Relaxed structures: SrCuBi

In SrCuBi, one Sr atom in 8 was replaced by Y or La. All runs used one cell of 24 atoms, in which the atoms and the lattice relaxed.

SrCuBi (P4/nmm), relaxed in r2SCAN (VASP):
{"group": "P4/nmm", "origin": 2, "cell": {"a": 4.754, "c": 7.235}, "sites": [["Bi", "2c", 0.25, 0.25, 0.2148], ["Cu", "2a", 0.25, 0.75, 0], ["Sr", "2c", 0.25, 0.25, 0.7041]]}

Y substituting for Sr in SrCuBi (P4/nmm), 1 in 8, relaxed in r2SCAN (VASP):
{"group": "I4mm", "cell": {"a": 9.499, "c": 14.267}, "sites": [["Bi", "2a", 0, 0, 0.2682], ["Bi", "2a", 0, 0, 0.7643], ["Bi", "4b", 0, 0.5, 0.2672], ["Bi", "8c", 0.2473, 0.2473, 0.4858], ["Cu", "8d", 0, 0.2527, 0.8755], ["Cu", "8d", 0, 0.2535, 0.3767], ["Sr", "2a", 0, 0, 0.021], ["Sr", "4b", 0, 0.5, 0.0249], ["Sr", "8c", 0.2485, 0.2485, 0.7279], ["Y", "2a", 0, 0, 0.4989]]}

Y substituting for Sr in SrCuBi (P4/nmm), 1 in 8, relaxed in PBEsol (VASP):
{"group": "I4mm", "cell": {"a": 9.363, "c": 14.146}, "sites": [["Bi", "2a", 0, 0, 0.2676], ["Bi", "2a", 0, 0, 0.7619], ["Bi", "4b", 0, 0.5, 0.2678], ["Bi", "8c", 0.2477, 0.2477, 0.4859], ["Cu", "8d", 0, 0.2502, 0.8752], ["Cu", "8d", 0, 0.2515, 0.3766], ["Sr", "2a", 0, 0, 0.0225], ["Sr", "4b", 0, 0.5, 0.0252], ["Sr", "8c", 0.2489, 0.2489, 0.7271], ["Y", "2a", 0, 0, 0.5025]]}

La substituting for Sr in SrCuBi (P4/nmm), 1 in 8, relaxed in r2SCAN (VASP):
{"group": "I4mm", "cell": {"a": 9.556, "c": 14.275}, "sites": [["Bi", "2a", 0, 0, 0.2691], ["Bi", "2a", 0, 0, 0.7633], ["Bi", "4b", 0, 0.5, 0.2673], ["Bi", "8c", 0.2499, 0.2499, 0.4841], ["Cu", "8d", 0, 0.2502, 0.8749], ["Cu", "8d", 0, 0.2553, 0.3763], ["La", "2a", 0, 0, 0.5094], ["Sr", "2a", 0, 0, 0.0214], ["Sr", "4b", 0, 0.5, 0.0234], ["Sr", "8c", 0.2499, 0.2499, 0.7286]]}

La substituting for Sr in SrCuBi (P4/nmm), 1 in 8, relaxed in PBEsol (VASP):
{"group": "I4mm", "cell": {"a": 9.419, "c": 14.162}, "sites": [["Bi", "2a", 0, 0, 0.4877], ["Bi", "2a", 0, 0, 0.9812], ["Bi", "4b", 0, 0.5, 0.4821], ["Bi", "8c", 0.25, 0.25, 0.7658], ["Cu", "8d", 0, 0.2485, 0.3753], ["Cu", "8d", 0, 0.2537, 0.8738], ["La", "2a", 0, 0, 0.7388], ["Sr", "2a", 0, 0, 0.2273], ["Sr", "4b", 0, 0.5, 0.2262], ["Sr", "8c", 0.25, 0.25, 0.0222]]}
